Relaxed structures: InAl4P5

The amount of Se in InAl4P5 was varied, by putting it in place of one P atom (site 2 of 5) in cells of 30, 20 and 10 atoms. In each cell the atoms and the lattice relaxed.

InAl4P5 (Cm), relaxed in PBEsol:
{"group": "Cm", "cell": {"a": 13.003, "b": 3.923, "c": 9.607, "beta": 119.49}, "sites": [["Al", "2a", 0.1035, 0.5, 0.4029], ["Al", "2a", 0.1965, 0, 0.7911], ["Al", "2a", 0.4025, 0, 0.6086], ["Al", "2a", 0.4967, 0.5, 0.9971], ["In", "2a", 0.3011, 0.5, 0.2009], ["P", "2a", 0.0122, 0, 0.2532], ["P", "2a", 0.0976, 0.5, 0.646], ["P", "2a", 0.1887, 0, 0.0308], ["P", "2a", 0.3039, 0.5, 0.4666], ["P", "2a", 0.3974, 0, 0.8528]]}

InAl4P5 (Cm), relaxed in r2SCAN+D3(BJ)-ATM:
{"group": "Cm", "cell": {"a": 12.989, "b": 3.916, "c": 9.599, "beta": 119.47}, "sites": [["Al", "2a", 0.1036, 0.5, 0.403], ["Al", "2a", 0.1965, 0, 0.7911], ["Al", "2a", 0.4025, 0, 0.6088], ["Al", "2a", 0.4966, 0.5, 0.997], ["In", "2a", 0.3011, 0.5, 0.201], ["P", "2a", 0.0126, 0, 0.2533], ["P", "2a", 0.0975, 0.5, 0.6458], ["P", "2a", 0.1883, 0, 0.0303], ["P", "2a", 0.304, 0.5, 0.4671], ["P", "2a", 0.3973, 0, 0.8527]]}

Se substituting for P (site 2 of 5) in InAl4P5 (Cm), 6.67% Se, relaxed in r2SCAN:
30
Lattice="-6.5308 -5.9122 -0.0005 -6.5308 5.9122 -0.0005 4.7491 0 -8.3776" pbc="T T T"
Al -1.752 -1.973 -8.351
Al -8.288 0 -8.361
Al -1.752 1.973 -8.351
P -1.128 0 -7.168
P -1.154 -3.946 -7.149
P -1.154 3.946 -7.149
Al -5.375 -2.098 -6.698
Al -5.375 2.098 -6.698
Al 1.197 0 -6.628
P -4.732 -3.954 -5.4
Se -4.737 0 -5.41
P -4.732 3.954 -5.4
Al -2.365 -3.941 -5.101
Al -2.212 0 -5.082
Al -2.365 3.941 -5.101
P -1.746 -1.982 -3.908
P -8.296 0 -3.919
P -1.746 1.982 -3.908
Al -5.973 -3.947 -3.372
Al -5.973 3.947 -3.372
Al -6.056 0 -3.245
P -5.485 -1.984 -2.116
P 1.03 0 -2.126
P -5.485 1.984 -2.116
In -2.976 -1.964 -1.678
In -9.531 0 -1.691
In -2.976 1.964 -1.678
P -8.839 -1.964 -0.266
P -2.311 0 -0.252
P -8.839 1.964 -0.266

Se substituting for P (site 2 of 5) in InAl4P5 (Cm), 6.67% Se, relaxed in PBEsol:
30
Lattice="-6.5156 -5.9026 0.0008 -6.5156 5.9026 0.0008 4.7397 0 -8.354" pbc="T T T"
Al -1.744 -1.97 -8.327
Al -8.267 0 -8.336
Al -1.744 1.97 -8.327
P -1.153 -3.941 -7.13
P -1.125 0 -7.15
P -1.153 3.941 -7.13
Al -5.361 -2.094 -6.677
Al -5.361 2.094 -6.677
Al 1.192 0 -6.606
P -4.719 -3.949 -5.382
Se -4.725 0 -5.395
P -4.719 3.949 -5.382
Al -2.359 -3.934 -5.086
Al -2.208 0 -5.066
Al -2.359 3.934 -5.086
P -1.745 -1.98 -3.891
P -8.278 0 -3.905
P -1.745 1.98 -3.891
Al -5.958 -3.941 -3.36
Al -5.958 3.941 -3.36
Al -6.038 0 -3.234
P -5.465 -1.983 -2.109
P 1.032 0 -2.12
P -5.465 1.983 -2.109
In -2.968 -1.962 -1.669
In -9.508 0 -1.687
In -2.968 1.962 -1.669
P -8.819 -1.959 -0.27
P -2.309 0 -0.253
P -8.819 1.959 -0.27

Se substituting for P (site 2 of 5) in InAl4P5 (Cm), 6.67% Se, relaxed in r2SCAN+D3(BJ)-ATM:
30
Lattice="-6.5084 -5.8907 -0.0025 -6.5084 5.8907 -0.0025 4.7302 0 -8.3494" pbc="T T T"
Al -1.747 -1.966 -8.325
Al -8.262 0 -8.336
Al -1.747 1.966 -8.325
P -1.152 -3.932 -7.127
P -1.126 0 -7.146
P -1.152 3.932 -7.127
Al -5.358 -2.089 -6.678
Al -5.358 2.089 -6.678
Al 1.19 0 -6.605
P -4.717 -3.94 -5.384
Se -4.722 0 -5.394
P -4.717 3.94 -5.384
Al -2.359 -3.927 -5.086
Al -2.209 0 -5.067
Al -2.359 3.927 -5.086
P -1.742 -1.975 -3.896
P -8.267 0 -3.91
P -1.742 1.975 -3.896
Al -5.954 -3.932 -3.363
Al -5.954 3.932 -3.363
Al -6.034 0 -3.237
P -5.466 -1.977 -2.112
P 1.026 0 -2.119
P -5.466 1.977 -2.112
In -2.967 -1.958 -1.673
In -9.499 0 -1.69
In -2.967 1.958 -1.673
P -8.808 -1.956 -0.268
P -2.304 0 -0.251
P -8.808 1.956 -0.268

Se substituting for P (site 2 of 5) in InAl4P5 (Cm), 10% Se, relaxed in r2SCAN:
20
Lattice="-6.5202 1.9686 0.0169 0.0093 7.9048 -0.0014 -1.7589 -1.9768 -8.3867" pbc="T T T"
Al -8.237 3.953 -8.353
Al -8.243 7.888 -8.344
P -7.65 1.97 -7.162
P -7.651 5.918 -7.139
Al -5.343 2.105 -6.696
Al -5.337 5.791 -6.7
Se -4.72 -0.003 -5.408
P -4.705 3.948 -5.378
Al -2.2 0.002 -5.088
Al -2.336 3.947 -5.107
P -1.738 1.983 -3.908
P -1.742 5.918 -3.924
Al -5.955 3.943 -3.351
Al -6.019 7.902 -3.243
P -5.48 1.978 -2.1
P -5.47 5.915 -2.108
In -2.97 1.976 -1.679
In -2.961 5.922 -1.678
P -2.301 3.947 -0.255
P -2.3 7.903 -0.258

Se substituting for P (site 2 of 5) in InAl4P5 (Cm), 10% Se, relaxed in PBEsol:
20
Lattice="-6.5024 1.966 0.0191 0.0098 7.8965 -0.0014 -1.7514 -1.9749 -8.3585" pbc="T T T"
Al -8.207 3.95 -8.324
Al -8.216 7.877 -8.315
P -7.631 1.966 -7.141
P -7.629 5.912 -7.114
Al -5.328 2.103 -6.669
Al -5.32 5.785 -6.673
Se -4.707 -0.004 -5.393
P -4.689 3.943 -5.353
Al -2.195 0.002 -5.07
Al -2.327 3.942 -5.089
P -1.736 1.982 -3.89
P -1.741 5.91 -3.906
Al -5.939 3.938 -3.335
Al -5.999 7.894 -3.233
P -5.459 1.977 -2.092
P -5.446 5.907 -2.102
In -2.961 1.975 -1.67
In -2.95 5.915 -1.668
P -2.294 3.941 -0.257
P -2.294 7.895 -0.263

Se substituting for P (site 2 of 5) in InAl4P5 (Cm), 10% Se, relaxed in r2SCAN+D3(BJ)-ATM:
20
Lattice="-6.4974 1.9617 0.0173 0.0095 7.8783 -0.0019 -1.7521 -1.9697 -8.3569" pbc="T T T"
Al -8.206 3.94 -8.323
Al -8.212 7.861 -8.314
P -7.623 1.962 -7.137
P -7.623 5.899 -7.113
Al -5.324 2.098 -6.67
Al -5.318 5.773 -6.675
Se -4.704 -0.003 -5.389
P -4.688 3.935 -5.357
Al -2.194 0.002 -5.071
Al -2.328 3.934 -5.089
P -1.732 1.977 -3.895
P -1.736 5.898 -3.911
Al -5.934 3.93 -3.339
Al -5.997 7.876 -3.233
P -5.46 1.972 -2.093
P -5.45 5.895 -2.102
In -2.959 1.97 -1.674
In -2.949 5.902 -1.673
P -2.292 3.933 -0.253
P -2.291 7.877 -0.257

Se substituting for P (site 2 of 5) in InAl4P5 (Cm), 20% Se, relaxed in r2SCAN:
10
Lattice="0 -3.9466 0 -6.6098 1.9733 0.0167 -1.7812 1.9733 -8.3965" pbc="T T T"
Al -8.372 0 -8.37
P -7.754 1.973 -7.18
Al -5.454 1.973 -6.769
Se -4.77 0 -5.389
Al -2.201 0 -5.103
P -1.763 -1.973 -3.911
Al -6.138 0 -3.232
P -5.552 1.973 -2.098
In -3.03 -1.973 -1.677
P -2.324 0 -0.256

Se substituting for P (site 2 of 5) in InAl4P5 (Cm), 20% Se, relaxed in PBEsol:
10
Lattice="0 -3.9474 0 -6.59 1.9737 0.0213 -1.7699 1.9737 -8.3667" pbc="T T T"
Al -8.338 0 -8.339
P -7.73 1.974 -7.157
Al -5.432 1.974 -6.732
Se -4.748 0 -5.363
Al -2.193 0 -5.086
P -1.766 -1.974 -3.891
Al -6.116 0 -3.222
P -5.525 1.974 -2.09
In -3.017 -1.974 -1.663
P -2.319 0 -0.258

Se substituting for P (site 2 of 5) in InAl4P5 (Cm), 20% Se, relaxed in r2SCAN+D3(BJ)-ATM:
10
Lattice="0 -3.9352 0 -6.584 1.9676 0.0152 -1.7761 1.9676 -8.3587" pbc="T T T"
Al -8.339 0 -8.335
P -7.727 1.968 -7.151
Al -5.435 1.968 -6.735
Se -4.751 0 -5.364
Al -2.196 0 -5.08
P -1.76 -1.968 -3.894
Al -6.114 0 -3.221
P -5.528 1.968 -2.093
In -3.018 -1.968 -1.668
P -2.314 0 -0.254
